Relaxed structures from a DFT study of interstitial N in Al2O3 (R-3c)

They can include metastable forms and reference structures, such as a clean host or a free molecule. Learned potentials proposed many of the starting structures, and made any amorphous part.

A periodic cell (Al76NO114, charge -1), relaxed in r2SCAN:
191
Lattice="7.1392 9.6176 4.3319 11.8987 -1.3739 -4.3319 -4.7595 10.9915 -4.3319" pbc="T T T"
O 7.864 8.186 -7.605
O 5.487 9.73 -7.581
O 8.07 11.002 -7.576
Al 7.143 9.627 -6.739
Al 7.141 6.866 -6.291
Al 4.758 10.992 -6.254
Al 9.527 10.991 -6.255
O 8.176 4.521 -6.132
O 10.992 5.51 -5.429
O 6.134 5.564 -5.385
O 3.991 6.777 -5.408
O 8.796 6.775 -5.431
O 1.645 8.362 -5.417
O 6.413 8.36 -5.422
O 11.174 8.36 -5.417
O 3.839 9.615 -5.413
O 8.605 9.623 -5.41
O 1.655 10.885 -5.414
O 6.414 10.882 -5.417
O 11.176 10.883 -5.41
O 4.05 12.464 -5.384
O 8.799 12.475 -5.408
O 6.227 13.73 -5.396
O 10.982 13.737 -5.408
O 8.797 14.999 -5.409
N 8.981 3.931 -5.015
Al 7.141 4.139 -4.598
Al 11.889 4.12 -4.578
Al 4.762 8.242 -4.577
Al 9.52 8.236 -4.579
Al -0.001 8.253 -4.579
Al 2.385 12.369 -4.569
Al 7.146 12.362 -4.567
Al 11.919 12.371 -4.566
Al 9.522 16.484 -4.571
Al 11.915 1.374 -4.091
Al 4.752 5.506 -4.088
Al 9.534 5.469 -4.055
Al -2.388 9.636 -4.109
Al 2.383 9.622 -4.091
Al 7.144 9.613 -4.097
Al 11.904 9.618 -4.091
Al 4.766 13.738 -4.084
Al 9.527 13.739 -4.087
Al 11.886 17.864 -4.091
O 15 15.389 -3.46
O 10.251 1.264 -3.251
O 5.674 4.122 -3.253
O 0.731 6.987 -3.256
O 12.82 8.237 -3.252
O -1.451 8.268 -3.273
O 5.491 9.509 -3.254
O 10.253 9.504 -3.251
O -1.643 11.107 -3.251
O 7.875 11.1 -3.25
O 12.793 16.508 -3.256
O 10.237 17.751 -3.252
O 8.065 -0.014 -3.244
O 12.651 2.851 -3.243
O 10.501 4.12 -3.173
O 3.107 5.386 -3.249
O 7.847 5.403 -3.224
O 12.64 5.386 -3.248
O 5.476 6.993 -3.238
O 10.251 6.977 -3.246
O 3.298 8.249 -3.246
O 8.063 8.245 -3.248
O 0.734 9.51 -3.249
O 3.11 11.101 -3.246
O 12.63 11.101 -3.244
O 0.928 12.363 -3.243
O 5.692 12.364 -3.241
O 10.453 12.368 -3.247
O -1.639 13.628 -3.243
O 3.112 13.629 -3.242
O 7.877 13.626 -3.242
O 12.65 13.64 -3.235
O 5.493 15.226 -3.244
O 10.247 15.226 -3.245
O 8.058 16.486 -3.248
O 7.81 2.778 -3.104
Al -2.401 6.917 -2.486
Al 4.767 2.746 -2.407
Al 9.514 2.743 -2.399
Al 14.289 2.745 -2.403
Al 2.378 6.87 -2.407
Al 7.132 6.873 -2.404
Al 11.902 6.863 -2.407
Al 0.006 10.994 -2.404
Al 4.764 10.99 -2.409
Al 9.527 10.99 -2.41
Al 14.289 10.975 -2.408
Al 2.375 15.117 -2.395
Al 7.139 15.11 -2.403
Al 11.894 15.131 -2.395
Al 9.519 19.235 -2.404
Al 4.766 0.006 -1.929
Al 2.384 4.124 -1.926
Al 7.141 4.113 -1.927
Al 11.91 4.112 -1.913
Al 0.003 8.246 -1.926
Al 4.758 8.242 -1.928
Al 9.522 8.24 -1.929
Al 14.278 8.238 -1.926
Al 16.706 12.295 -1.894
Al 2.387 12.368 -1.919
Al 7.142 12.363 -1.924
Al 11.912 12.368 -1.916
Al -0.005 16.483 -1.932
Al 4.758 16.494 -1.928
Al 9.504 16.492 -1.926
O 4.036 1.485 -1.082
O 1.492 2.732 -1.088
O 6.203 2.753 -1.057
O -0.648 3.967 -1.09
O 4.028 4.011 -1.086
O 8.797 4.011 -1.07
O 1.652 5.608 -1.084
O 6.408 5.606 -1.077
O 11.181 5.608 -1.073
O 15.927 5.604 -1.089
O 3.838 6.867 -1.084
O 8.599 6.873 -1.078
O 13.359 6.865 -1.083
O 1.656 8.135 -1.088
O 6.412 8.133 -1.086
O 11.173 8.132 -1.086
O 15.927 8.118 -1.084
O 4.036 9.723 -1.085
O 8.796 9.728 -1.088
O 13.542 9.713 -1.084
O 15.73 10.908 -1.103
O 1.465 10.992 -1.081
O 6.226 10.984 -1.085
O 10.979 10.991 -1.086
O 4.049 12.239 -1.097
O 13.551 12.231 -1.064
O 8.793 12.251 -1.085
O 6.413 13.848 -1.079
O 11.158 13.849 -1.085
O 1.656 13.856 -1.084
O 3.845 15.115 -1.082
O 8.591 15.113 -1.082
O 1.635 16.38 -1.118
O 6.408 16.379 -1.083
O 4.038 18.012 -1.134
O 6.225 19.248 -1.091
Al 2.363 17.894 -0.313
Al 2.393 1.373 -0.237
Al 4.761 5.492 -0.243
Al 9.524 5.496 -0.241
Al 2.385 9.614 -0.241
Al 7.145 9.614 -0.247
Al 11.902 9.615 -0.243
Al 16.666 9.598 -0.238
Al 4.759 13.729 -0.231
Al 9.517 13.738 -0.241
Al 4.767 2.748 0.243
Al 2.379 6.864 0.236
Al 7.139 6.865 0.238
Al 11.901 6.87 0.237
Al 4.763 10.987 0.238
Al 9.527 10.992 0.235
Al 7.137 15.112 0.247
Al 14.288 10.993 0.255
Al 2.419 15.132 0.279
O 3.314 13.641 1.007
O 5.486 4.233 1.08
O 3.304 5.495 1.082
O 8.065 5.496 1.082
O 5.483 6.763 1.075
O 10.255 6.757 1.075
O 3.107 8.346 1.08
O 7.868 8.358 1.07
O 12.63 8.352 1.083
O 5.685 9.618 1.076
O 10.442 9.617 1.075
O 3.11 10.856 1.076
O 7.879 10.876 1.076
O 12.622 10.87 1.084
O 5.519 12.456 1.086
O 10.255 12.476 1.08
O 8.071 13.736 1.077
O 5.495 14.995 1.089
Al 4.756 8.246 1.917
Al 9.525 8.246 1.91
Al 7.171 12.354 1.929
Al 7.147 9.621 2.394
O 6.206 8.259 3.227
O 8.798 9.52 3.236
O 6.426 11.086 3.254

A periodic cell (Al76NO114, charge +1, atomic moments summing to 1.6 μB), relaxed in r2SCAN:
191
Lattice="7.1392 9.6176 4.3319 11.8987 -1.3739 -4.3319 -4.7595 10.9915 -4.3319" pbc="T T T"
O 7.872 8.132 -7.579
O 5.496 9.73 -7.57
O 8.057 10.988 -7.589
Al 7.139 9.613 -6.736
Al 7.141 6.868 -6.255
Al 9.483 11.016 -6.29
Al 4.763 10.989 -6.247
O 11.147 10.993 -5.487
O 8.79 4.233 -5.413
O 6.218 5.496 -5.414
O 10.984 5.507 -5.398
O 4.029 6.761 -5.417
O 8.792 6.759 -5.411
O 1.652 8.355 -5.413
O 6.413 8.352 -5.414
O 11.156 8.406 -5.41
O 3.839 9.615 -5.411
O 8.589 9.626 -5.43
O 1.651 10.879 -5.411
O 6.408 10.877 -5.408
O 4.025 12.471 -5.41
O 8.78 12.488 -5.417
O 6.203 13.71 -5.405
O 10.965 13.78 -5.424
O 8.785 14.999 -5.409
Al 7.134 4.117 -4.576
Al 11.896 4.11 -4.572
Al 0.001 8.241 -4.573
Al 4.764 8.241 -4.577
Al 9.492 8.249 -4.576
Al 2.378 12.365 -4.573
Al 7.135 12.354 -4.561
Al 11.907 12.475 -4.584
Al 9.521 16.482 -4.566
Al 11.726 9.871 -4.241
Al 11.901 1.368 -4.096
Al 4.762 5.492 -4.093
Al 9.506 5.483 -4.094
Al -2.382 9.618 -4.093
Al 2.388 9.614 -4.095
Al 7.134 9.617 -4.091
Al 4.752 13.732 -4.081
Al 9.5 13.751 -4.088
Al 11.916 17.861 -4.076
N 12.776 7.827 -3.444
O 5.681 4.117 -3.254
O 3.111 5.381 -3.254
O 5.489 6.975 -3.25
O 3.307 8.241 -3.25
O 5.489 9.503 -3.252
O 10.163 9.56 -3.302
O -1.654 11.11 -3.261
O 12.619 11.209 -3.298
O 0.921 12.369 -3.259
O 10.429 12.389 -3.253
O -1.661 13.641 -3.27
O 12.629 13.672 -3.257
O 10.247 17.757 -3.258
O 8.072 0 -3.239
O 10.251 1.263 -3.246
O 12.627 2.835 -3.245
O 7.865 2.855 -3.249
O 10.435 4.111 -3.242
O 12.626 5.313 -3.228
O 7.864 5.375 -3.247
O 0.728 6.983 -3.247
O 10.229 6.967 -3.226
O 8.053 8.236 -3.249
O -1.454 8.252 -3.238
O 0.734 9.506 -3.248
O 3.102 11.096 -3.233
O 7.848 11.11 -3.245
O 5.673 12.365 -3.24
O 3.104 13.625 -3.243
O 7.856 13.631 -3.244
O 5.477 15.214 -3.233
O 10.243 15.234 -3.248
O 15.015 15.23 -3.246
O 8.058 16.491 -3.242
O 12.826 16.494 -3.244
O 12.438 8.909 -2.879
Al -0.001 10.994 -2.471
Al 4.76 2.746 -2.411
Al 9.506 2.739 -2.402
Al 14.286 2.752 -2.413
Al -2.375 6.871 -2.403
Al 2.385 6.86 -2.419
Al 7.138 6.859 -2.406
Al 4.766 10.992 -2.41
Al 9.493 11.016 -2.402
Al 14.264 11.004 -2.408
Al 2.377 15.117 -2.407
Al 7.132 15.111 -2.398
Al 11.896 15.13 -2.403
Al 9.526 19.238 -2.398
Al 11.777 6.648 -2.295
Al 4.76 0.002 -1.921
Al 11.9 4.034 -1.916
Al 2.379 4.122 -1.929
Al 7.134 4.117 -1.924
Al 4.778 8.227 -1.94
Al 9.495 8.248 -1.921
Al -0.005 8.253 -1.926
Al 2.374 12.377 -1.925
Al 7.13 12.37 -1.917
Al 11.889 12.383 -1.933
Al 16.656 12.365 -1.921
Al 0.006 16.505 -1.933
Al 4.757 16.483 -1.911
Al 9.515 16.487 -1.922
Al 14.397 8.229 -1.82
O 4.031 1.486 -1.085
O 1.457 2.749 -1.092
O 6.216 2.745 -1.085
O -0.731 4.008 -1.083
O 4.03 4.012 -1.091
O 8.782 3.999 -1.076
O 1.651 5.608 -1.08
O 6.411 5.605 -1.085
O 15.93 5.62 -1.083
O 3.841 6.871 -1.083
O 8.597 6.859 -1.078
O 13.344 6.878 -1.094
O 1.674 8.127 -1.112
O 6.416 8.131 -1.083
O 11.138 8.081 -1.054
O 15.991 8.134 -1.055
O 4.066 9.727 -1.1
O 8.788 9.733 -1.082
O 1.427 11.004 -1.063
O 6.215 10.996 -1.076
O 10.985 10.975 -1.105
O 15.739 10.985 -1.088
O 4.016 12.243 -1.064
O 13.544 12.249 -1.092
O 8.79 12.255 -1.083
O 6.405 13.85 -1.074
O 1.651 13.874 -1.094
O 11.166 13.855 -1.085
O 3.837 15.113 -1.074
O 8.594 15.114 -1.082
O 1.654 16.386 -1.086
O 6.409 16.376 -1.077
O 4.035 17.972 -1.077
O 6.221 19.235 -1.08
O 11.159 5.522 -1.035
O 13.592 9.718 -1.032
Al 2.379 1.379 -0.257
Al 2.457 9.614 -0.339
Al 4.762 5.493 -0.25
Al 9.496 5.475 -0.215
Al 7.139 9.62 -0.24
Al 11.898 9.609 -0.229
Al 16.68 9.636 -0.218
Al 4.756 13.738 -0.236
Al 9.516 13.74 -0.241
Al 2.387 17.863 -0.239
Al 4.756 2.758 0.232
Al 2.385 6.856 0.243
Al 7.143 6.871 0.237
Al 4.764 10.997 0.25
Al 9.52 10.989 0.242
Al 2.391 15.127 0.242
Al 7.138 15.114 0.245
Al 11.889 6.873 0.298
Al 14.284 10.99 0.251
O 5.486 4.239 1.08
O 3.306 5.499 1.08
O 8.057 5.496 1.086
O 10.24 6.748 1.099
O 5.496 6.755 1.077
O 3.129 8.356 1.093
O 7.867 8.356 1.081
O 12.631 8.354 1.092
O 5.679 9.621 1.086
O 10.442 9.613 1.08
O 3.053 10.836 1.087
O 7.868 10.879 1.083
O 12.627 10.876 1.084
O 5.482 12.474 1.091
O 10.25 12.474 1.076
O 3.299 13.739 1.083
O 8.06 13.741 1.084
O 5.489 15.001 1.091
Al 4.797 8.229 1.927
Al 9.515 8.244 1.929
Al 7.142 12.366 1.923
Al 7.147 9.621 2.409
O 6.231 8.241 3.248
O 8.794 9.507 3.245
O 6.417 11.105 3.251

A periodic cell (Al76NO114, charge +3), relaxed in r2SCAN:
191
Lattice="7.1392 9.6176 4.3319 11.8987 -1.3739 -4.3319 -4.7595 10.9915 -4.3319" pbc="T T T"
O 7.849 8.134 -7.578
O 5.471 9.731 -7.581
O 8.065 10.979 -7.578
Al 7.122 9.616 -6.741
Al 7.109 6.873 -6.266
Al 4.767 11.008 -6.252
Al 9.509 10.985 -6.257
O 8.807 4.241 -5.408
O 6.209 5.493 -5.415
O 8.771 6.741 -5.446
O 4.028 6.76 -5.406
O 1.645 8.355 -5.416
O 6.402 8.359 -5.412
O 3.839 9.617 -5.409
O 8.59 9.618 -5.415
O 1.663 10.886 -5.391
O 6.409 10.887 -5.412
O 11.164 10.859 -5.408
O 4.045 12.499 -5.411
O 8.789 12.478 -5.411
O 10.967 13.739 -5.408
O 6.236 13.778 -5.412
O 8.781 15.018 -5.415
O 11.057 5.576 -5.309
O 11.195 8.244 -5.31
Al 7.118 4.12 -4.573
Al 11.938 4.062 -4.604
Al -0.002 8.244 -4.6
Al 4.759 8.242 -4.566
Al 9.443 8.237 -4.604
Al 2.394 12.384 -4.57
Al 7.138 12.37 -4.567
Al 11.904 12.383 -4.573
Al 9.549 16.399 -4.503
Al 11.897 1.347 -4.09
Al 4.758 5.487 -4.091
Al 9.447 5.45 -4.094
Al -2.402 9.619 -4.076
Al 2.387 9.634 -4.076
Al 7.113 9.63 -4.09
Al 11.891 9.7 -4.094
Al 9.52 13.699 -4.076
Al 4.768 13.751 -4.089
Al 11.88 17.865 -4.089
Al 11.896 6.869 -3.767
O 12.644 2.839 -3.258
O 12.681 5.319 -3.312
O 3.117 5.363 -3.256
O 0.737 6.984 -3.25
O 10.161 6.965 -3.311
O -1.463 8.234 -3.25
O 8.032 8.238 -3.258
O 12.846 8.325 -3.312
O 0.719 9.514 -3.25
O 0.932 12.386 -3.256
O 14.981 15.226 -3.256
O 5.503 15.265 -3.275
O 10.202 17.744 -3.274
O 8.063 0.012 -3.239
O 10.253 1.271 -3.244
O 7.887 2.88 -3.246
O 5.682 4.12 -3.248
O 10.465 4.15 -3.227
O 7.84 5.388 -3.246
O 5.464 6.982 -3.242
O 3.268 8.247 -3.221
O 5.472 9.507 -3.246
O 10.257 9.469 -3.227
O -1.641 11.075 -3.221
O 3.115 11.117 -3.246
O 7.869 11.092 -3.244
O 12.641 11.123 -3.246
O 10.445 12.337 -3.246
O 5.688 12.378 -3.249
O -1.644 13.609 -3.242
O 3.12 13.647 -3.248
O 7.874 13.619 -3.239
O 12.622 13.627 -3.249
O 10.239 15.199 -3.229
O 8.076 16.448 -3.186
O 12.794 16.49 -3.248
Al 14.297 2.721 -2.404
Al 4.765 2.758 -2.4
Al 9.533 2.756 -2.399
Al 2.394 6.825 -2.426
Al -2.43 6.877 -2.426
Al 7.103 6.865 -2.404
Al 0.028 11.029 -2.426
Al 4.763 11.004 -2.409
Al 9.516 10.973 -2.399
Al 14.288 11.023 -2.404
Al 2.365 15.115 -2.4
Al 7.129 15.066 -2.371
Al 11.9 15.102 -2.4
Al 9.562 19.253 -2.371
Al -0.003 8.244 -2.064
Al 11.944 4.086 -1.985
Al 9.462 8.22 -1.985
Al 14.282 8.302 -1.985
Al 4.771 0.02 -1.871
Al 2.389 4.096 -1.934
Al 7.14 4.125 -1.924
Al 4.755 8.253 -1.925
Al 7.145 12.348 -1.92
Al 2.394 12.388 -1.934
Al 11.897 12.362 -1.924
Al 16.665 12.362 -1.925
Al -0.006 16.488 -1.923
Al 4.733 16.489 -1.87
Al 9.527 16.465 -1.87
N 11.896 6.869 -1.624
O 4.027 1.485 -1.074
O 1.454 2.74 -1.08
O 6.224 2.755 -1.083
O -0.729 4.007 -1.083
O 4.034 4.006 -1.083
O 8.808 4.045 -1.082
O 1.672 5.601 -1.114
O 6.411 5.614 -1.075
O 15.887 5.608 -1.082
O 3.818 6.883 -1.076
O 8.611 6.867 -1.083
O 6.407 8.13 -1.079
O 15.883 8.132 -1.08
O 4.03 9.733 -1.084
O 8.81 9.691 -1.08
O 13.537 9.716 -1.084
O 1.449 11.015 -1.114
O 6.22 10.986 -1.081
O 10.993 10.957 -1.082
O 15.732 10.993 -1.079
O 8.798 12.229 -1.079
O 13.551 12.249 -1.076
O 4.035 12.257 -1.08
O 6.405 13.848 -1.077
O 11.169 13.839 -1.083
O 1.649 13.858 -1.083
O 3.836 15.113 -1.074
O 8.592 15.097 -1.059
O 1.638 16.38 -1.083
O 6.409 16.379 -1.084
O 4.015 17.983 -1.059
O 6.217 19.233 -1.084
O 11.307 5.712 -1.003
O 13.195 6.938 -1.002
O 11.188 7.958 -1.002
O 1.538 8.164 -0.978
Al 2.408 9.684 -0.272
Al 2.378 1.377 -0.234
Al 4.768 5.48 -0.241
Al 9.423 5.512 -0.17
Al 7.14 9.614 -0.236
Al 16.651 9.616 -0.236
Al 11.957 9.69 -0.171
Al 4.754 13.738 -0.234
Al 9.524 13.716 -0.238
Al 2.353 17.867 -0.238
Al 4.764 2.754 0.241
Al 2.451 6.832 0.238
Al 4.78 11.005 0.242
Al 9.521 10.976 0.242
Al 2.369 15.117 0.241
Al 7.099 6.887 0.256
Al 14.31 11.015 0.256
Al 7.146 15.096 0.255
Al 11.896 6.87 0.668
O 5.487 4.237 1.084
O 3.309 5.472 1.086
O 8.039 5.514 1.104
O 5.458 6.767 1.086
O 10.202 6.763 1.146
O 3.068 8.363 1.105
O 7.853 8.353 1.093
O 12.651 8.39 1.145
O 5.668 9.62 1.087
O 10.465 9.583 1.057
O 3.114 10.906 1.074
O 7.871 10.866 1.082
O 12.651 10.888 1.103
O 5.493 12.488 1.086
O 10.255 12.455 1.084
O 8.066 13.725 1.086
O 3.311 13.758 1.09
O 5.504 15.027 1.111
Al 4.741 8.254 1.933
Al 7.145 12.354 1.923
Al 9.479 8.274 1.96
Al 7.117 9.619 2.412
O 6.187 8.247 3.252
O 8.786 9.51 3.254
O 6.401 11.101 3.251

A periodic cell (Al76NO114, charge -2, atomic moments summing to 0.9 μB), relaxed in r2SCAN:
191
Lattice="7.1392 9.6176 4.3319 11.8987 -1.3739 -4.3319 -4.7595 10.9915 -4.3319" pbc="T T T"
O 7.863 8.133 -7.576
O 5.479 9.689 -7.587
O 8.058 10.997 -7.582
Al 7.122 9.616 -6.734
Al 7.142 6.862 -6.251
Al 9.517 10.994 -6.251
Al 4.745 11.009 -6.243
O 8.791 4.23 -5.42
O 6.216 5.488 -5.416
O 10.983 5.494 -5.413
O 4.029 6.752 -5.419
O 8.795 6.752 -5.413
O 1.643 8.349 -5.421
O 6.415 8.325 -5.408
O 11.174 8.352 -5.416
O 3.827 9.588 -5.426
O 8.612 9.601 -5.423
O 6.423 10.81 -5.409
O 1.643 10.868 -5.413
O 11.174 10.873 -5.415
N 4.101 12.519 -5.413
O 8.832 12.472 -5.39
O 10.992 13.74 -5.416
O 8.809 14.992 -5.443
Al 7.083 12.424 -4.656
O 6.382 14.265 -4.663
Al 7.138 4.115 -4.569
Al 11.928 4.12 -4.565
Al 0.004 8.25 -4.567
Al 4.761 8.241 -4.58
Al 9.521 8.239 -4.572
Al 2.449 12.374 -4.628
Al 11.9 12.362 -4.574
Al 9.508 16.472 -4.583
Al 11.889 1.394 -4.074
Al 4.761 5.492 -4.092
Al 9.528 5.481 -4.08
Al -2.383 9.625 -4.082
Al 2.386 9.629 -4.098
Al 7.144 9.629 -4.094
Al 11.901 9.614 -4.096
Al 9.525 13.718 -4.084
Al 4.711 13.752 -4.07
Al 11.887 17.847 -4.09
O 10.16 1.173 -3.451
O 12.808 2.892 -3.469
O 8.023 -0.047 -3.292
O 7.86 2.873 -3.288
O 5.681 4.126 -3.251
O 3.116 5.385 -3.256
O 7.868 5.392 -3.257
O 12.63 5.391 -3.252
O 5.488 6.978 -3.251
O 10.246 6.984 -3.254
O 3.3 8.242 -3.255
O 8.062 8.243 -3.25
O 12.818 8.239 -3.253
O 0.73 9.507 -3.25
O 10.254 9.503 -3.251
O 12.634 11.096 -3.254
O 0.925 12.361 -3.251
O 10.252 15.223 -3.256
O 8.04 16.471 -3.259
O 10.232 17.732 -3.256
O 10.444 4.117 -3.247
O 0.728 6.991 -3.245
O -1.462 8.251 -3.239
O 5.487 9.498 -3.248
O -1.651 11.103 -3.248
O 3.104 11.092 -3.226
O 7.884 11.085 -3.245
O 5.713 12.358 -3.21
O 10.468 12.351 -3.245
O -1.631 13.617 -3.249
O 12.63 13.628 -3.242
O 3.083 13.653 -3.198
O 15.005 15.229 -3.236
O 12.817 16.479 -3.249
O 8 13.592 -3.105
O 5.364 15.308 -3.08
Al 9.524 2.632 -2.457
Al 4.769 2.756 -2.402
Al 14.287 2.756 -2.431
Al -2.374 6.866 -2.397
Al 2.383 6.872 -2.415
Al 7.142 6.868 -2.406
Al 11.896 6.856 -2.406
Al 0.005 10.996 -2.411
Al 4.769 11.001 -2.42
Al 9.519 10.987 -2.408
Al 14.278 10.987 -2.412
Al 2.375 15.134 -2.388
Al 7.104 15.084 -2.441
Al 11.893 15.11 -2.405
Al 9.515 19.227 -2.41
Al 4.764 0.003 -1.921
O 11.291 2.238 -1.899
Al 2.376 4.123 -1.926
Al 7.177 4.117 -1.916
Al 11.844 4.071 -1.851
Al 0.004 8.242 -1.924
Al 4.762 8.249 -1.933
Al 9.522 8.242 -1.925
Al 14.267 8.238 -1.936
Al 2.377 12.374 -1.945
Al 7.162 12.358 -1.945
Al 11.899 12.361 -1.927
Al 16.659 12.357 -1.928
Al -0.002 16.489 -1.929
Al 4.743 16.514 -1.868
Al 9.504 16.477 -1.93
O 4.034 1.486 -1.083
O 1.467 2.719 -1.126
O 6.208 2.763 -1.084
O -0.726 4.014 -1.103
O 4.025 4.016 -1.081
O 8.793 4.085 -1.066
O 1.666 5.645 -1.131
O 6.408 5.613 -1.089
O 15.926 5.604 -1.085
O 11.155 5.674 -1.09
O 3.847 6.879 -1.088
O 8.591 6.888 -1.073
O 13.359 6.871 -1.083
O 1.656 8.146 -1.088
O 6.41 8.139 -1.086
O 15.92 8.111 -1.105
O 11.172 8.155 -1.088
O 4.034 9.729 -1.086
O 8.798 9.721 -1.081
O 13.537 9.723 -1.097
O 1.457 10.995 -1.083
O 6.223 10.987 -1.078
O 10.984 10.989 -1.083
O 15.709 10.974 -1.128
O 8.803 12.23 -1.054
O 4.028 12.258 -1.079
O 13.541 12.251 -1.089
O 11.166 13.848 -1.087
O 1.641 13.852 -1.071
O 6.41 13.852 -1.075
O 8.598 15.129 -1.061
O 1.637 16.384 -1.069
O 6.409 16.396 -1.05
O 4.022 17.991 -1.06
O 6.215 19.243 -1.074
O 3.809 15.135 -1.031
Al 16.647 9.583 -0.286
Al 2.379 1.383 -0.242
Al 4.762 5.499 -0.244
Al 9.512 5.511 -0.2
Al 2.384 9.622 -0.248
Al 7.145 9.623 -0.245
Al 11.9 9.62 -0.239
Al 4.758 13.744 -0.243
Al 9.513 13.74 -0.244
Al 2.369 17.866 -0.229
Al 4.779 2.742 0.242
Al 2.376 6.868 0.235
Al 7.133 6.881 0.239
Al 11.885 6.875 0.234
Al 4.763 10.992 0.228
Al 9.524 10.998 0.24
Al 14.285 10.979 0.236
Al 7.141 15.121 0.229
Al 2.377 15.113 0.252
O 5.49 4.24 1.086
O 3.326 5.512 1.077
O 8.021 5.543 1.117
O 5.488 6.768 1.079
O 10.241 6.797 1.092
O 3.105 8.353 1.075
O 7.867 8.364 1.087
O 12.617 8.351 1.083
O 5.676 9.611 1.073
O 10.442 9.63 1.09
O 3.107 10.873 1.072
O 7.871 10.873 1.069
O 12.631 10.88 1.082
O 5.488 12.475 1.075
O 10.261 12.482 1.081
O 3.299 13.739 1.085
O 8.063 13.74 1.079
O 5.489 15.004 1.085
Al 4.755 8.242 1.918
Al 9.52 8.261 1.931
Al 7.142 12.356 1.927
Al 7.14 9.612 2.397
O 6.214 8.237 3.243
O 6.415 11.079 3.205
O 8.79 9.508 3.251
